Relaxed structures: ScSbS3

Sheets with different numbers of (001) layers were taken from layered ScSbS3, stacked as in the bulk. Indices refer to the conventional cell of the ordered crystal (P21/m). Each sheet stands free in vacuum, and its atoms and in-plane lattice relaxed.

ScSbS3 (P21/m), relaxed in rev-vdW-DF2 (VASP):
{"group": "P2_1/m", "cell": {"a": 6.795, "b": 3.754, "c": 9.068, "beta": 90.3}, "sites": [["S", "2e", 0.0905, 0.75, 0.6682], ["S", "2e", 0.2161, 0.25, 0.011], ["S", "2e", 0.3978, 0.75, 0.3397], ["Sb", "2e", 0.4208, 0.75, 0.8011], ["Sc", "2e", 0.0682, 0.75, 0.18]]}

A sheet of ScSbS3 (P21/m), 1 layer, relaxed in r2SCAN+D3(BJ) (VASP):
10
Lattice="6.7825 0 0 0 3.7398 0 0 0 19.1569" pbc="T T F"
S 4.079 0.935 6.492
S 0.656 2.805 6.566
Sb 2.861 2.805 7.753
Sc 6.33 0.935 7.955
S 5.324 2.805 9.47
S 1.458 0.935 9.687
Sc 0.453 2.805 11.202
Sb 3.922 0.935 11.404
S 6.127 0.935 12.591
S 2.704 2.805 12.665

A sheet of ScSbS3 (P21/m), 1 layer, relaxed in rev-vdW-DF2 (VASP):
10
Lattice="6.7778 0 0 0 3.75 0 0 0 19.1569" pbc="T T F"
S 4.099 0.938 6.481
S 0.622 2.813 6.564
Sb 2.861 2.813 7.76
Sc 6.32 0.938 7.948
S 5.308 2.813 9.481
S 1.47 0.938 9.676
Sc 0.458 2.813 11.209
Sb 3.917 0.938 11.397
S 6.156 0.938 12.592
S 2.679 2.813 12.676

A sheet of ScSbS3 (P21/m), 2 layers, relaxed in r2SCAN+D3(BJ) (VASP):
20
Lattice="6.7887 0 0 0 3.7401 0 0 0 28.2241" pbc="T T F"
S 4.09 0.935 6.478
S 0.668 2.805 6.549
Sb 2.872 2.805 7.738
Sc 6.347 0.935 7.936
S 5.341 2.805 9.449
S 1.465 0.935 9.671
Sc 0.46 2.805 11.187
Sb 3.933 0.935 11.37
S 6.134 0.935 12.567
S 2.717 2.805 12.627
S 4.026 0.935 15.597
S 0.608 2.805 15.657
Sb 2.809 2.805 16.854
Sc 6.283 0.935 17.037
S 5.278 2.805 18.554
S 1.401 0.935 18.775
Sc 0.396 2.805 20.288
Sb 3.871 0.935 20.486
S 6.074 0.935 21.675
S 2.652 2.805 21.746

A sheet of ScSbS3 (P21/m), 2 layers, relaxed in rev-vdW-DF2 (VASP):
20
Lattice="6.7868 0 0 0 3.7521 0 0 0 28.2241" pbc="T T F"
S 4.11 0.938 6.479
S 0.633 2.814 6.56
Sb 2.872 2.814 7.758
Sc 6.338 0.938 7.941
S 5.325 2.814 9.473
S 1.476 0.938 9.67
Sc 0.463 2.814 11.204
Sb 3.928 0.938 11.379
S 6.166 0.938 12.584
S 2.689 2.814 12.658
S 4.052 0.938 15.566
S 0.574 2.814 15.64
Sb 2.813 2.814 16.845
Sc 6.278 0.938 17.02
S 5.265 2.814 18.554
S 1.416 0.938 18.752
Sc 0.403 2.814 20.283
Sb 3.869 0.938 20.467
S 6.108 0.938 21.664
S 2.63 2.814 21.745
